Computed properties of CdZnGa4O8 (R3m)

CdZnGa4O8 was derived from CdZnIn4O8 (R3m) by replacing In by Ga.

The geometry is from r2SCAN (our DFT code, 500 eV cutoff) under symmetry constraints. Single-point runs followed with the hybrid HSE06 (our DFT code).

Computing times, on virtual CPUs of a shared AMD EPYC server
Method | k-points | One run
r2SCAN (our DFT code) | 5×5×5 | 59 s on 1 CPU
mBJ (VASP) | 5×5×5 | not given
TASK (VASP) | 5×5×5 | not given
HSE06 (our DFT code) | 3×3×3 | 76 s on 1 CPU
N12-SX (VASP) | 3×3×3 | not given
One run is the wall time to compute the 14-atom cell from scratch, at fixed geometry with those k-points, plus any analysis of its bands, orbitals and charges, which differs between methods.

For the thermal conductivity, force constants were fitted to randomly displaced supercells, with k-meshes of their own, for the phonons' Boltzmann equation with three-phonon, four-phonon and isotope scattering. The crystal is perfect, ordered and at its 0 K volume, and conduction and scattering by electrons are left out. With r2SCAN or PBEsol, half of about 90 measured crystals came within a fifth and nine in ten within a factor of 2, not counting the softest and most anharmonic, for which no value is given. Heat that tunnels between modes is added, by Wigner's formula. A random alloy can conduct several times less than an ordered one, and tens of times less if its masses differ widely. A learned potential lacks long-range dipole forces, and is typically 10 to 25% from DFT.

data_CdZnGa4O8
_symmetry_space_group_name_H-M 'R3m'
_symmetry_Int_Tables_number 160
_cell_length_a 5.989
_cell_length_b 5.989
_cell_length_c 14.754
_cell_angle_alpha 90
_cell_angle_beta 90
_cell_angle_gamma 120
loop_
_atom_site_label
_atom_site_fract_x
_atom_site_fract_y
_atom_site_fract_z
O1 0 0 0.8556
O2 0 0 0.3747
O3 0.174 0.3481 0.1965
O4 0.3742 0.1871 0.0482
Zn1 0 0 0.6219
Cd1 0 0 0.9971
Ga1 0 0 0.2405
Ga2 0.5037 0.0075 0.1196

Band gap (eV): r2SCAN gives 1.51, HSE06 gives 2.70
Formation energy (eV/atom): r2SCAN gives −1.860
Volume per atom (Å³): r2SCAN gives 10.91
Mean lattice thermal conductivity at 300 K (W/(m K)): r2SCAN gives 5.55

In r2SCAN the valence edge is mainly O p; the conduction edge is mainly Ga s and O s.

At 0 K, r2SCAN finds no imaginary vibration at the zone centre.